Magnetic moments of SrMn2VO6 (C2/m)

The starting structure is that of BaMn3O6 (C2/m), with the Mn on one of its sites replaced by V, and Ba replaced by Sr.

Method
VASP relaxed the atoms and the lattice in PBE+U, with PBE PAW potentials (O, V_pv, Mn_pv, Sr_sv), a 520 eV cutoff, Gaussian smearing of 0.05 eV, U = 3.25 eV on V d, U = 3.9 eV on Mn d and 6×4×6 k-points along the computed cell's own vectors. r2SCAN was run once at that geometry, with no U, from the same starting spins. The spins are collinear and spin–orbit coupling is left out, so no moment has an orbital part. An atom's moment is the part within a sphere round it, so the atoms' moments needn't add up to the cell's. In a test, such moments on V to Ni lay typically 0.2 to 0.4 μB from measured ordered moments. In a test, a search of spin orders like the one below ended with antiparallel spins for three in four known antiferromagnets, and with parallel ones for seven in eight ferromagnets.

Computing times, on virtual CPUs of a shared server
Method | k-points | Work | Runs | Total CPU time
PBE+U (VASP) | 6×4×6 | 1 cell of 20 atoms, relaxed | 7 | 8.5 h
r2SCAN (VASP) | 6×4×6 | 1 cell of 20 atoms, fixed geometry | 1 | 2.3 h
A total includes any relaxation, mostly from another method's geometry, and further runs for band edges, spin states, other properties or references, whose cells and meshes can differ.

In a metal, r2SCAN tends to overstate moments. The PBE+U formation energy is against the pure elements, each relaxed by the same method but with no U on V or Mn. It includes the fitted corrections of Wang et al. (2021) that the Materials Project uses: −0.687 eV for each O, −1.700 eV for each V and −1.668 eV for each Mn. In a test on known compounds, such values lay typically 0.05 eV per atom from measured enthalpies, and over 0.18 in one case of ten. It doesn't show whether the crystal is stable against other compounds.

Structure
The crystal is monoclinic, C2/m (No. 12), with a = 22.019 Å, b = 3.868 Å, c = 5.999 Å, β = 104.1°. These and the sites are of the conventional cell, and the computed one has 20 atoms.

Element | Site | Position | Spin moment in PBE+U (μB) | Spin moment in r2SCAN (μB)
O | 2b | 0, 1/2, 0 | −0.04 | 0.03
O | 2d | 0, 1/2, 1/2 | −0.08 | −0.01
O | 4i | 0.3549, 0, 0.2378 | −0.01 | 0.04
O | 4i | 0.6439, 0, 0.2265 | −0.07 | −0.07
O | 4i | 0.0630, 0, 0.3427 | −0.07 | 0.01
O | 4i | 0.2226, 0, 0.0704 | 0.00 | 0.00
O | 4i | 0.2315, 0, 0.6117 | −0.08 | −0.02
V | 4i | 0.7023, 0, 0.0699 | 1.12 | 1.12
Mn | 4i | 0.5594, 0, 0.3043 | 3.84 | 3.66
Mn | 4i | 0.2952, 0, 0.4249 | 4.03 | 3.90
Sr | 4i | 0.0626, 0, 0.7780 | 0.01 | 0.00

Results
Net spin moment of the 20-atom cell: PBE+U gives 18.00 μB, r2SCAN gives 18.00 μB
Formation energy: PBE+U gives −2.379 eV/atom
Volume: PBE+U gives 12.39 Å³ per atom

In PBE+U the state given has parallel spins, and no gap or one of under 0.1 eV. Its spins started with sizes of 3 μB on V and 5 μB on Mn. The crystal was first relaxed from a start with parallel spins, and two other patterns of signs were then tried at that geometry. The first state is the one given. The nearest other had antiparallel spins that cancel, and lay 50 meV per atom of Mn or V above it. An order that wasn't tried may lie lower. The relaxation kept the symmetry of the atoms and their starting spins. Any distortions of under 0.02 Å were then averaged out.